Relaxed structures: Fe2Mo

Films of Fe2Mo with (10-10) faces were cut to different thicknesses. Each has the bulk's composition, and bare surfaces. The in-plane lattice was held at the bulk's, and all atoms relaxed.

Fe2Mo (P63/mmc), spin-polarized, relaxed in PBEsol (doubtful):
{"group": "P6_3/mmc", "cell": {"a": 4.615, "c": 7.633}, "sites": [["Fe", "2a", 0, 0, 0], ["Fe", "6h", 0.1707, 0.3415, 0.75], ["Mo", "4f", "1/3", "2/3", 0.0689]]}

Fe2Mo (P63/mmc), spin-polarized, relaxed in r2SCAN (doubtful):
{"group": "P6_3/mmc", "cell": {"a": 4.804, "c": 7.828}, "sites": [["Fe", "2a", 0, 0, 0], ["Fe", "6h", 0.1696, 0.3392, 0.75], ["Mo", "4f", "1/3", "2/3", 0.0605]]}

The (10-10) surface of Fe2Mo (P63/mmc), 4.0 Å film, spin-polarized, relaxed in PBEsol:
12
Lattice="4.6151 0 0 0 7.6331 0 0 0 15.7293" pbc="T T F"
Fe 2.308 1.908 6.495
Mo 0 0.482 6.784
Mo 0 3.335 6.784
Fe 1.157 5.725 7.013
Fe 3.458 5.725 7.013
Fe 2.308 0 7.865
Fe 2.308 3.817 7.865
Fe 1.157 1.908 8.716
Fe 3.458 1.908 8.716
Mo 0 4.298 8.945
Mo 0 7.151 8.945
Fe 2.308 5.725 9.234

The (10-10) surface of Fe2Mo (P63/mmc), 4.0 Å film, spin-polarized, relaxed in r2SCAN (doubtful):
12
Lattice="4.804 0 0 0 7.8294 0 0 0 15.7293" pbc="T T F"
Fe 2.402 1.957 6.514
Fe 1.214 5.872 6.832
Fe 3.59 5.872 6.832
Mo 0 0.479 6.852
Mo 0 3.436 6.852
Fe 2.402 0 7.865
Fe 2.402 3.915 7.865
Fe 1.214 1.957 8.897
Fe 3.59 1.957 8.897
Mo 0 4.394 8.878
Mo 0 7.35 8.878
Fe 2.402 5.872 9.216

The (10-10) surface of Fe2Mo (P63/mmc), 8.0 Å film, spin-polarized, relaxed in PBEsol:
24
Lattice="4.6151 0 0 0 7.6331 0 0 0 19.7261" pbc="T T F"
Fe 2.308 1.908 6.403
Mo 0 0.508 6.819
Mo 0 3.308 6.819
Fe 1.093 5.725 7.161
Fe 3.522 5.725 7.161
Fe 2.308 3.84 7.839
Fe 2.308 7.609 7.839
Fe 1.157 1.908 8.514
Fe 3.458 1.908 8.514
Mo 0 4.31 9.235
Fe 2.308 5.725 9.211
Mo 0 7.14 9.235
Mo 2.308 0.493 10.491
Fe 0 1.908 10.515
Mo 2.308 3.323 10.491
Fe 1.15 5.725 11.212
Fe 3.465 5.725 11.212
Fe 0 0.024 11.887
Fe 0 3.793 11.887
Fe 1.215 1.908 12.565
Fe 3.401 1.908 12.565
Mo 2.308 4.325 12.907
Mo 2.308 7.125 12.907
Fe 0 5.725 13.323

The (10-10) surface of Fe2Mo (P63/mmc), 8.0 Å film, spin-polarized, relaxed in r2SCAN (doubtful):
24
Lattice="4.804 0 0 0 7.8294 0 0 0 19.7261" pbc="T T F"
Fe 2.402 1.957 6.254
Mo 0 0.533 6.749
Mo 0 3.382 6.749
Fe 1.174 5.872 6.916
Fe 3.63 5.872 6.916
Fe 2.402 0.021 7.692
Fe 2.402 3.894 7.692
Fe 1.201 1.957 8.584
Fe 3.603 1.957 8.584
Fe 2.402 5.872 9.069
Mo 0 4.397 9.17
Mo 0 7.347 9.17
Mo 2.402 0.482 10.556
Mo 2.402 3.433 10.556
Fe 0 1.957 10.657
Fe 1.201 5.872 11.142
Fe 3.603 5.872 11.142
Fe 0 3.936 12.034
Fe 0 7.809 12.034
Fe 1.228 1.957 12.81
Fe 3.576 1.957 12.81
Mo 2.402 4.448 12.977
Mo 2.402 7.296 12.977
Fe 0 5.872 13.472

The (10-10) surface of Fe2Mo (P63/mmc), 12.0 Å film, spin-polarized, relaxed in PBEsol:
36
Lattice="4.6151 0 0 0 7.6331 0 0 0 23.7228" pbc="T T F"
Fe 2.308 1.908 6.363
Mo 0 0.513 6.827
Mo 0 3.303 6.827
Fe 1.099 5.725 7.128
Fe 3.516 5.725 7.128
Fe 2.308 3.826 7.836
Fe 2.308 7.623 7.836
Fe 1.169 1.908 8.502
Fe 3.446 1.908 8.502
Fe 2.308 5.725 9.156
Mo 0 4.325 9.26
Mo 0 7.124 9.26
Fe 0 1.908 10.451
Mo 2.308 0.518 10.553
Mo 2.308 3.298 10.553
Fe 1.193 5.725 11.174
Fe 3.422 5.725 11.174
Fe 0 0 11.861
Fe 0 3.817 11.861
Fe 1.193 1.908 12.549
Fe 3.422 1.908 12.549
Mo 2.308 4.335 13.17
Mo 2.308 7.115 13.17
Fe 0 5.725 13.272
Mo 0 0.509 14.463
Mo 0 3.308 14.463
Fe 2.308 1.908 14.567
Fe 1.169 5.725 15.221
Fe 3.446 5.725 15.221
Fe 2.308 0.01 15.887
Fe 2.308 3.807 15.887
Fe 1.099 1.908 16.595
Fe 3.516 1.908 16.595
Mo 0 4.33 16.896
Mo 0 7.12 16.896
Fe 2.308 5.725 17.36

The (10-10) surface of Fe2Mo (P63/mmc), 12.0 Å film, spin-polarized, relaxed in r2SCAN (doubtful):
36
Lattice="4.804 0 0 0 7.8294 0 0 0 23.7228" pbc="T T F"
Fe 2.402 1.957 6.165
Mo 0 0.504 6.659
Mo 0 3.411 6.659
Fe 1.173 5.872 6.853
Fe 3.631 5.872 6.853
Fe 2.402 0.011 7.612
Fe 2.402 3.904 7.612
Fe 1.205 1.957 8.468
Fe 3.599 1.957 8.468
Fe 2.402 5.872 9.024
Mo 0 4.395 9.1
Mo 0 7.349 9.1
Mo 2.402 0.478 10.482
Fe 0 1.957 10.488
Mo 2.402 3.437 10.482
Fe 1.228 5.872 11.126
Fe 3.576 5.872 11.126
Fe 0 0 11.861
Fe 0 3.915 11.861
Fe 1.228 1.957 12.597
Fe 3.576 1.957 12.597
Mo 2.402 4.393 13.241
Fe 0 5.872 13.234
Mo 2.402 7.351 13.241
Mo 0 0.48 14.623
Mo 0 3.434 14.623
Fe 2.402 1.957 14.699
Fe 1.205 5.872 15.255
Fe 3.599 5.872 15.255
Fe 2.402 3.926 16.111
Fe 2.402 7.818 16.111
Fe 1.173 1.957 16.87
Fe 3.631 1.957 16.87
Mo 0 4.419 17.064
Mo 0 7.326 17.064
Fe 2.402 5.872 17.557
